Relaxed structures: In2SeS

In In2SeS, one Se atom in 8 was replaced by Sb, Te or Bi. All runs used one cell of 32 atoms, in which the atoms and the lattice relaxed.

Sb substituting for Se in In2SeS (P-6m2), 1 in 8, spin-polarized, relaxed in PBE+D3(BJ) (GPAW):
{"group": "P3m1", "cell": {"a": 7.887, "c": 16.648}, "sites": [["In", "1a", 0, 0, 0.0805], ["In", "1a", 0, 0, 0.9131], ["In", "1c", "2/3", "1/3", 0.4185], ["In", "1c", "2/3", "1/3", 0.5857], ["In", "3d", 0.1618, 0.3236, 0.421], ["In", "3d", 0.1674, 0.3347, 0.5875], ["In", "3d", 0.5003, 0.0005, 0.9141], ["In", "3d", 0.5006, 0.0012, 0.0816], ["S", "1c", "2/3", "1/3", 0.1514], ["S", "1c", "2/3", "1/3", 0.8456], ["S", "3d", 0.1668, 0.3337, 0.1496], ["S", "3d", 0.167, 0.3341, 0.8457], ["Sb", "1a", 0, 0, 0.3152], ["Se", "1a", 0, 0, 0.6669], ["Se", "3d", 0.0029, 0.5015, 0.3409], ["Se", "3d", 0.5009, 0.0018, 0.6672]]}

Bi substituting for Se in In2SeS (P-6m2), 1 in 8, spin-polarized, relaxed in PBE+D3(BJ) (GPAW):
{"group": "P3m1", "cell": {"a": 7.871, "c": 16.822}, "sites": [["Bi", "1a", 0, 0, 0.31], ["In", "1a", 0, 0, 0.077], ["In", "1a", 0, 0, 0.9115], ["In", "1c", "2/3", "1/3", 0.4203], ["In", "1c", "2/3", "1/3", 0.586], ["In", "3d", 0.1617, 0.3233, 0.4239], ["In", "3d", 0.1676, 0.3351, 0.5887], ["In", "3d", 0.5004, 0.0009, 0.9141], ["In", "3d", 0.5011, 0.0022, 0.08], ["S", "1c", "2/3", "1/3", 0.1503], ["S", "1c", "2/3", "1/3", 0.8457], ["S", "3d", 0.1664, 0.3328, 0.1474], ["S", "3d", 0.1675, 0.335, 0.8456], ["Se", "1a", 0, 0, 0.6674], ["Se", "3d", 0.0034, 0.5017, 0.3432], ["Se", "3d", 0.5012, 0.0025, 0.6678]]}
